Relaxed structures: ZnAsP

Superlattices of ZnAsP and HgAsP were built with (100) interfaces. Each has n planes of Zn and then n of Hg, and n was varied. Indices refer to the conventional cell of the ordered crystal (I212121). Each stands free: its atoms and lattice relaxed, so the two kinds of layer share one in-plane lattice. The two pure crystals are given unstrained, in the same structure.

ZnHgAs2P2 (C2), 1 + 1 superlattice, relaxed in PBEsol (VASP):
{"group": "C2", "cell": {"a": 10.481, "b": 4.422, "c": 7.354, "beta": 131.17}, "sites": [["As", "4c", 0.2404, 0.9914, 0.6933], ["Hg", "2a", 0, 0.8875, 0], ["P", "4c", 0.0714, 0.2591, 0.3306], ["Zn", "2b", 0, 0.6115, 0.5]]}

ZnHgAs2P2 (P2221), 2 + 2 superlattice, unstable to distortion according to a learned potential, relaxed in PBEsol (VASP):
{"group": "P222_1", "cell": {"a": 4.43, "b": 7.396, "c": 7.852}, "sites": [["As", "2c", 0, 0.0343, 0.75], ["As", "2d", 0.5, 0.4356, 0.75], ["Hg", "2b", 0.096, 0.5, 0.5], ["P", "4e", 0.2605, 0.2323, 0.9306], ["Zn", "2a", 0.3748, 0, 0.5]]}
